Computed properties of Fe2NiSe3 (P21/m)

The starting structure is that of FeSe (P4/nmm), with 1/3 of the Fe replaced by Ni in one ordered arrangement.

How was it computed?
VASP relaxed the cell in rev-vdW-DF2, with PBE PAW potentials (Fe, Ni, Se), a 450 eV cutoff, Gaussian smearing of 0.1 eV.

Computing times, on virtual CPUs of a shared server
Method | k-points | One run
rev-vdW-DF2 (VASP) | 6×9×3 | 7.9 min on 16 CPUs
One run is the wall time to compute the 12-atom cell from scratch, at fixed geometry with those k-points, plus any analysis of its bands, orbitals and charges, which differs between methods.

The spins were started parallel, and another order may lie lower.

What does the calculation predict?
Property | rev-vdW-DF2

Where are the atoms?
The crystal is monoclinic (P21/m). Its primitive cell in POSCAR format:
Fe2NiSe3
1.0
5.4565 0 -0.0474
0 3.6192 0
-0.0914 0 10.9686
Fe Ni Se
4 2 6
Direct
0.0105 0.75 0.7527
0.9895 0.25 0.2473
0.9973 0.25 0.5847
0.0027 0.75 0.4153
0.0085 0.25 0.9219
0.9915 0.75 0.0781
0.2811 0.75 0.9142
0.7448 0.25 0.7488
0.2552 0.75 0.2512
0.7189 0.25 0.0858
0.2596 0.75 0.5842
0.7404 0.25 0.4158